Relaxed structures: NbIr

A uniaxial stress strained NbIr along [001]. Positive strain is tensile. The atoms and the rest of the lattice relaxed, so that the only stress is the imposed one.

NbIr (P4/mmm), relaxed in AM05 (VASP):
{"group": "P4/mmm", "cell": {"a": 2.833, "c": 3.853}, "sites": [["Ir", "1d", 0.5, 0.5, 0.5], ["Nb", "1a", 0, 0, 0]]}

NbIr (P4/mmm), relaxed in SCAN (GPAW):
{"group": "P4/mmm", "cell": {"a": 2.838, "c": 3.845}, "sites": [["Ir", "1d", 0.5, 0.5, 0.5], ["Nb", "1a", 0, 0, 0]]}

NbIr (P4/mmm), relaxed in HSE06 (VASP):
{"group": "P4/mmm", "cell": {"a": 2.845, "c": 3.858}, "sites": [["Ir", "1d", 0.5, 0.5, 0.5], ["Nb", "1a", 0, 0, 0]]}

NbIr (P4/mmm), -2% uniaxial strain along [001], relaxed in r2SCAN (VASP):
{"group": "P4/mmm", "cell": {"a": 2.88, "c": 3.798}, "sites": [["Ir", "1d", 0.5, 0.5, 0.5], ["Nb", "1a", 0, 0, 0]]}

NbIr (P4/mmm), -2% uniaxial strain along [001], relaxed in PBEsol (GPAW):
{"group": "P4/mmm", "cell": {"a": 2.855, "c": 3.781}, "sites": [["Ir", "1d", 0.5, 0.5, 0.5], ["Nb", "1a", 0, 0, 0]]}

NbIr (P4/mmm), -2% uniaxial strain along [001], relaxed in SCAN (GPAW):
{"group": "P4/mmm", "cell": {"a": 2.858, "c": 3.77}, "sites": [["Ir", "1d", 0.5, 0.5, 0.5], ["Nb", "1a", 0, 0, 0]]}

NbIr (P4/mmm), -2% uniaxial strain along [001], relaxed in LDA (SIESTA):
{"group": "P4/mmm", "cell": {"a": 2.849, "c": 3.761}, "sites": [["Ir", "1d", 0.5, 0.5, 0.5], ["Nb", "1a", 0, 0, 0]]}

NbIr (P4/mmm), -1% uniaxial strain along [001], relaxed in r2SCAN (VASP):
{"group": "P4/mmm", "cell": {"a": 2.87, "c": 3.837}, "sites": [["Ir", "1d", 0.5, 0.5, 0.5], ["Nb", "1a", 0, 0, 0]]}

NbIr (P4/mmm), -1% uniaxial strain along [001], relaxed in PBEsol (GPAW):
{"group": "P4/mmm", "cell": {"a": 2.845, "c": 3.82}, "sites": [["Ir", "1d", 0.5, 0.5, 0.5], ["Nb", "1a", 0, 0, 0]]}

NbIr (P4/mmm), -1% uniaxial strain along [001], relaxed in SCAN (GPAW):
{"group": "P4/mmm", "cell": {"a": 2.847, "c": 3.809}, "sites": [["Ir", "1d", 0.5, 0.5, 0.5], ["Nb", "1a", 0, 0, 0]]}

NbIr (P4/mmm), -1% uniaxial strain along [001], relaxed in LDA (SIESTA):
{"group": "P4/mmm", "cell": {"a": 2.838, "c": 3.799}, "sites": [["Ir", "1d", 0.5, 0.5, 0.5], ["Nb", "1a", 0, 0, 0]]}

NbIr (P4/mmm), +1% uniaxial strain along [001], relaxed in r2SCAN (VASP):
{"group": "P4/mmm", "cell": {"a": 2.851, "c": 3.915}, "sites": [["Ir", "1d", 0.5, 0.5, 0.5], ["Nb", "1a", 0, 0, 0]]}

NbIr (P4/mmm), +1% uniaxial strain along [001], relaxed in PBEsol (GPAW):
{"group": "P4/mmm", "cell": {"a": 2.825, "c": 3.897}, "sites": [["Ir", "1d", 0.5, 0.5, 0.5], ["Nb", "1a", 0, 0, 0]]}

NbIr (P4/mmm), +1% uniaxial strain along [001], relaxed in SCAN (GPAW):
{"group": "P4/mmm", "cell": {"a": 2.829, "c": 3.885}, "sites": [["Ir", "1d", 0.5, 0.5, 0.5], ["Nb", "1a", 0, 0, 0]]}

NbIr (P4/mmm), +1% uniaxial strain along [001], relaxed in LDA (SIESTA):
{"group": "P4/mmm", "cell": {"a": 2.817, "c": 3.876}, "sites": [["Ir", "1d", 0.5, 0.5, 0.5], ["Nb", "1a", 0, 0, 0]]}

NbIr (P4/mmm), +2% uniaxial strain along [001], relaxed in r2SCAN (VASP):
{"group": "P4/mmm", "cell": {"a": 2.842, "c": 3.953}, "sites": [["Ir", "1d", 0.5, 0.5, 0.5], ["Nb", "1a", 0, 0, 0]]}

NbIr (P4/mmm), +2% uniaxial strain along [001], relaxed in PBEsol (GPAW):
{"group": "P4/mmm", "cell": {"a": 2.815, "c": 3.935}, "sites": [["Ir", "1d", 0.5, 0.5, 0.5], ["Nb", "1a", 0, 0, 0]]}

NbIr (P4/mmm), +2% uniaxial strain along [001], relaxed in AM05 (VASP):
{"group": "P4/mmm", "cell": {"a": 2.813, "c": 3.93}, "sites": [["Ir", "1d", 0.5, 0.5, 0.5], ["Nb", "1a", 0, 0, 0]]}

NbIr (P4/mmm), +2% uniaxial strain along [001], relaxed in SCAN (GPAW):
{"group": "P4/mmm", "cell": {"a": 2.82, "c": 3.924}, "sites": [["Ir", "1d", 0.5, 0.5, 0.5], ["Nb", "1a", 0, 0, 0]]}

NbIr (P4/mmm), +2% uniaxial strain along [001], relaxed in HSE06 (VASP):
{"group": "P4/mmm", "cell": {"a": 2.828, "c": 3.935}, "sites": [["Ir", "1d", 0.5, 0.5, 0.5], ["Nb", "1a", 0, 0, 0]]}

NbIr (P4/mmm), +2% uniaxial strain along [001], relaxed in LDA (SIESTA):
{"group": "P4/mmm", "cell": {"a": 2.807, "c": 3.914}, "sites": [["Ir", "1d", 0.5, 0.5, 0.5], ["Nb", "1a", 0, 0, 0]]}

NbIr (P4/mmm), +2% uniaxial strain along [001], other dimensions held, relaxed in r2SCAN (VASP):
{"group": "P4/mmm", "cell": {"a": 2.86, "c": 3.953}, "sites": [["Ir", "1d", 0.5, 0.5, 0.5], ["Nb", "1a", 0, 0, 0]]}

NbIr (P4/mmm), +2% uniaxial strain along [001], other dimensions held, relaxed in PBEsol (GPAW):
{"group": "P4/mmm", "cell": {"a": 2.836, "c": 3.935}, "sites": [["Ir", "1d", 0.5, 0.5, 0.5], ["Nb", "1a", 0, 0, 0]]}

NbIr (P4/mmm), +2% uniaxial strain along [001], other dimensions held, relaxed in SCAN (GPAW):
{"group": "P4/mmm", "cell": {"a": 2.837, "c": 3.924}, "sites": [["Ir", "1d", 0.5, 0.5, 0.5], ["Nb", "1a", 0, 0, 0]]}

NbIr (P4/mmm), +2% uniaxial strain along [001], other dimensions held, relaxed in LDA (SIESTA):
{"group": "P4/mmm", "cell": {"a": 2.827, "c": 3.914}, "sites": [["Ir", "1d", 0.5, 0.5, 0.5], ["Nb", "1a", 0, 0, 0]]}
